Relaxed structures: HfZrCrN3

In HfZrCrN3, every Hf atom was replaced by Ti, Nb or Ru. Each began in the structure of HfZrCrN3, and the atoms and the lattice relaxed within its symmetry.

RuZrCrN3 (I4mm), held on the lattice of HfZrCrN3, spin-polarized, relaxed in PBE:
{"group": "I4mm", "cell": {"a": 3.182, "c": 13.323}, "sites": [["Cr", "2a", 0, 0, 0.6589], ["N", "2a", 0, 0, 0.1634], ["N", "2a", 0, 0, 0.5129], ["N", "2a", 0, 0, 0.8279], ["Ru", "2a", 0, 0, 0.9969], ["Zr", "2a", 0, 0, 0.34]]}
